Relaxed structures: SiGe

One point defect at a time was put into SiGe: Si vacancy (site 4 of 4); Ge vacancy (site 4 of 4); O interstitial. The perfect cell has 32 atoms. Its lattice was held, and the atoms relaxed.

A neutral Si vacancy (site 4 of 4) in SiGe (P1), 32-atom cell, spin-polarized, relaxed in PBEsol (GPAW):
31
Lattice="5.3257 -1.9674 6.6915 6.5128 5.9023 -0.0028 -7.6998 1.9674 6.6971" pbc="T T T"
Ge 4.778 3.939 0.861
Si 5.384 5.894 2.135
Ge 1.243 0.06 2.535
Ge 1.797 2.231 3.643
Ge 1.805 5.549 3.564
Ge 8.396 3.944 3.864
Si 4.203 2.013 4.193
Si 4.188 5.885 4.178
Si 4.811 0.018 5.406
Si -1.714 1.952 5.419
Si 4.845 3.964 5.412
Si 0.633 1.991 5.774
Si 0.66 5.86 5.751
Si 7.154 3.907 5.934
Ge -5.302 1.95 7.04
Ge 1.245 0.045 7.082
Ge 1.239 3.921 7.083
Ge 7.596 1.998 7.418
Ge -2.879 1.976 7.54
Ge 3.7 3.908 7.547
Ge 3.688 0.01 7.552
Si -2.33 3.948 8.833
Si 4.2 5.904 8.812
Ge 4.52 1.953 8.883
Ge 0.05 3.935 9.231
Ge 0.062 -0.077 9.252
Ge 0.706 1.961 10.547
Si 3.111 1.962 10.9
Si 3.086 5.897 10.904
Si 3.637 3.921 12.134
Si -0.571 2.052 12.626

A neutral Ge vacancy (site 4 of 4) in SiGe (P1), 32-atom cell, relaxed in PBEsol (GPAW):
31
Lattice="5.3257 -1.9674 6.6915 6.5128 5.9023 -0.0028 -7.6998 1.9674 6.6971" pbc="T T T"
Ge 4.767 3.903 0.831
Si 5.336 5.912 2.121
Ge 1.218 -0.011 2.45
Ge 1.169 3.925 2.516
Ge 1.799 1.936 3.814
Ge 8.266 3.94 3.808
Ge 1.753 5.933 3.782
Si 4.212 1.922 4.153
Si 4.162 5.979 4.217
Si 4.818 -0.04 5.427
Si 4.714 3.943 5.364
Si -1.87 2.014 5.547
Si 0.463 1.958 5.836
Si 7.023 3.927 5.844
Si 0.619 5.96 5.903
Ge 1.119 0.007 7.077
Ge 7.671 1.946 7.058
Ge 1.133 3.913 7.066
Ge -4.844 1.879 7.232
Ge 3.561 0.005 7.514
Ge 3.548 3.977 7.519
Si -2.461 3.778 8.679
Si 3.934 6.094 8.689
Si 4.124 1.979 8.821
Ge -0.157 0.072 9.171
Ge -0.101 3.912 9.193
Ge 0.618 1.98 10.511
Si 3.012 1.972 10.914
Si 2.97 5.912 10.86
Si 3.609 3.969 12.1
Si -0.512 1.838 12.626

A neutral O interstitial in SiGe (P1), 32-atom cell, relaxed in PBEsol (GPAW):
33
Lattice="5.3257 -1.9674 6.6915 6.5128 5.9023 -0.0028 -7.6998 1.9674 6.6971" pbc="T T T"
Ge 4.729 3.915 0.87
Si 5.263 5.944 2.07
Ge 1.103 0.054 2.477
Ge 1.156 3.952 2.506
Ge 1.785 1.993 3.789
Ge 8.238 3.998 3.754
Ge 1.755 5.924 3.8
Si 4.151 2.088 4.189
Si 4.145 5.937 4.154
Si -1.758 1.973 5.343
Si 4.699 0.18 5.385
Si 4.745 4.014 5.392
Si -1.636 5.605 5.6
Si 0.545 1.956 5.831
Si 7.056 3.943 5.828
Si 0.659 5.779 5.925
Ge -5.414 1.961 7.044
Ge 1.112 -0.001 7.085
Ge 7.645 1.953 7.052
Ge 1.23 3.844 7.135
Ge -2.981 2.076 7.404
Ge 3.528 0.05 7.498
Ge 3.619 3.955 7.536
Si 4.078 6.044 8.66
Si 4.132 1.99 8.806
Si -2.413 3.941 8.832
Ge -0.094 0.037 9.211
Ge -0.04 3.948 9.211
Ge 0.591 1.986 10.499
Si 2.889 6.294 10.654
Si 2.973 1.921 10.855
O 3.596 5.054 11.467
Si -0.69 1.966 12.509
